Relaxed structures: Sn3GeO8

Shear strain was applied to Sn3GeO8 between [001] and [010]. The strain is the decrease of the right angle between them, in hundredths of a radian. Indices refer to the conventional cell of the ordered crystal (Pmmm). On the tetragonal axes of the simpler crystal in which Ge and Sn aren't told apart, [001] is of the type <110> and [010] is of the type <110>. Only the atoms relaxed in the strained cells.

Sn3GeO8 (Pmmm), relaxed in revPBE+D3 (SIESTA):
{"group": "Pmmm", "cell": {"a": 3.206, "b": 6.712, "c": 6.776}, "sites": [["Ge", "1a", 0, 0, 0], ["O", "2m", 0, 0.2945, 0], ["O", "2n", 0, 0.194, 0.5], ["O", "2s", 0.5, 0, 0.182], ["O", "2t", 0.5, 0.5, 0.3054], ["Sn", "1d", 0.5, 0, 0.5], ["Sn", "1f", 0.5, 0.5, 0], ["Sn", "1g", 0, 0.5, 0.5]]}

Sn3GeO8 (Pmmm), +0.75% shear strain between [001] and [010], relaxed in PBE (VASP):
{"group": "P2/m", "cell": {"a": 6.689, "b": 3.169, "c": 6.756, "beta": 90.43}, "sites": [["Ge", "1a", 0, 0, 0], ["O", "2m", 0.1942, 0, 0.5014], ["O", "2m", 0.2939, 0, 0.9988], ["O", "2n", 0.0014, 0.5, 0.1817], ["O", "2n", 0.4987, 0.5, 0.3049], ["Sn", "1e", 0.5, 0.5, 0], ["Sn", "1f", 0, 0.5, 0.5], ["Sn", "1g", 0.5, 0, 0.5]]}

Sn3GeO8 (Pmmm), +0.75% shear strain between [001] and [010], relaxed in revPBE+D3 (SIESTA):
{"group": "P2/m", "cell": {"a": 6.712, "b": 3.206, "c": 6.775, "beta": 90.43}, "sites": [["Ge", "1a", 0, 0, 0], ["O", "2m", 0.1941, 0, 0.5155], ["O", "2m", 0.2946, 0, 0.9888], ["O", "2n", 0.0097, 0.5, 0.182], ["O", "2n", 0.4849, 0.5, 0.3053], ["Sn", "1e", 0.5, 0.5, 0], ["Sn", "1f", 0, 0.5, 0.5], ["Sn", "1g", 0.5, 0, 0.5]]}

Sn3GeO8 (Pmmm), +1.5% shear strain between [001] and [010], relaxed in PBE (VASP):
{"group": "P2/m", "cell": {"a": 6.689, "b": 3.169, "c": 6.756, "beta": 90.86}, "sites": [["Ge", "1a", 0, 0, 0], ["O", "2m", 0.1942, 0, 0.5026], ["O", "2m", 0.2939, 0, 0.9977], ["O", "2n", 0.0026, 0.5, 0.1817], ["O", "2n", 0.4976, 0.5, 0.3049], ["Sn", "1e", 0.5, 0.5, 0], ["Sn", "1f", 0, 0.5, 0.5], ["Sn", "1g", 0.5, 0, 0.5]]}

Sn3GeO8 (Pmmm), +1.5% shear strain between [001] and [010], relaxed in revPBE+D3 (SIESTA):
{"group": "P2/m", "cell": {"a": 6.712, "b": 3.206, "c": 6.775, "beta": 90.86}, "sites": [["Ge", "1a", 0, 0, 0], ["O", "2m", 0.1942, 0, 0.5179], ["O", "2m", 0.2945, 0, 0.9869], ["O", "2n", 0.0117, 0.5, 0.182], ["O", "2n", 0.4826, 0.5, 0.3053], ["Sn", "1e", 0.5, 0.5, 0], ["Sn", "1f", 0, 0.5, 0.5], ["Sn", "1g", 0.5, 0, 0.5]]}

Sn3GeO8 (Pmmm), +2.25% shear strain between [001] and [010], relaxed in PBE (VASP):
{"group": "P2/m", "cell": {"a": 6.689, "b": 3.169, "c": 6.756, "beta": 91.29}, "sites": [["Ge", "1a", 0, 0, 0], ["O", "2m", 0.1942, 0, 0.5042], ["O", "2m", 0.2939, 0, 0.9964], ["O", "2n", 0.0041, 0.5, 0.1817], ["O", "2n", 0.4961, 0.5, 0.3048], ["Sn", "1e", 0.5, 0.5, 0], ["Sn", "1f", 0, 0.5, 0.5], ["Sn", "1g", 0.5, 0, 0.5]]}

Sn3GeO8 (Pmmm), +2.25% shear strain between [001] and [010], relaxed in revPBE+D3 (SIESTA):
{"group": "P2/m", "cell": {"a": 6.713, "b": 3.206, "c": 6.775, "beta": 91.29}, "sites": [["Ge", "1a", 0, 0, 0], ["O", "2m", 0.1943, 0, 0.5203], ["O", "2m", 0.2944, 0, 0.985], ["O", "2n", 0.0138, 0.5, 0.1821], ["O", "2n", 0.4804, 0.5, 0.3052], ["Sn", "1e", 0.5, 0.5, 0], ["Sn", "1f", 0, 0.5, 0.5], ["Sn", "1g", 0.5, 0, 0.5]]}
